CaPt2GeSi (P4/nmm)

The starting structure is a calculated one from the Open Quantum Materials Database.

How was it computed?
We optimised the atoms and lattice with plane-wave r2SCAN in our DFT code, keeping the symmetry. We then ran the hybrid HSE06 (our DFT code) on the result. For comparison we relaxed it with PBEsol (our DFT code) and the machine-learned potential PET-OMAD-S.

Computing times, on virtual CPUs of a shared AMD EPYC server
Method | k-points | One run
r2SCAN (our DFT code) | 7×7×3 | 41 s on 1 CPU
r2SCAN (VASP) | 7×7×3 | not given
PBEsol (our DFT code) | 7×7×3 | 22 s on 1 CPU
r2SCAN+SOC (our DFT code) | 7×7×3 | 50 s on 2 CPUs
HSE06 (our DFT code) | 7×7×3 | 52 s on 4 CPUs
PET-OMAD-S | n/a | under 1 s on 1 CPU
One run is the wall time to compute the 10-atom cell from scratch, at fixed geometry with those k-points, plus any analysis of its bands, orbitals and charges, which differs between methods.

HSE06 tends to make a metal's bands too wide and its moments too large, so a GGA is often nearer to measurement. The density of states is a broadened average over interpolated bands, and can be 20% or more from the value at the Fermi level itself.

Where are the atoms?
The crystal is tetragonal (P4/nmm). Its primitive cell in POSCAR format:
CaPt2GeSi
1.0
4.2792 0 0
0 4.2792 0
0 0 9.8693
Si Ca Ge Pt
2 2 2 4
Direct
0.5 0 0.8765
0 0.5 0.1235
0.5 0 0.2521
0 0.5 0.7479
0 0 0.5
0.5 0.5 0.5
0 0 0
0.5 0.5 0
0.5 0 0.6378
0 0.5 0.3622

What is known of its stability?
At 0 K, PBEsol finds no imaginary vibration at the zone centre, though PET-OMAD-S finds almost no stiffness against one strain.

What does the calculation predict?
Property | r2SCAN | HSE06 | PBEsol | PET-OMAD-S
Formation energy (eV/atom) | −0.935 | n/a | −0.906 | −0.913
Volume per atom (Å³) | 18.07 | n/a | 17.82 | 17.78
Bulk modulus (GPa) | n/a | n/a | 129 | n/a
Density of states at E_F (states/eV per atom) | 0.42 | 0.35 | 0.45 | n/a
Highest phonon at Γ (cm⁻¹) | n/a | n/a | 388 | 382

It has no band gap in r2SCAN. It has none in HSE06 either.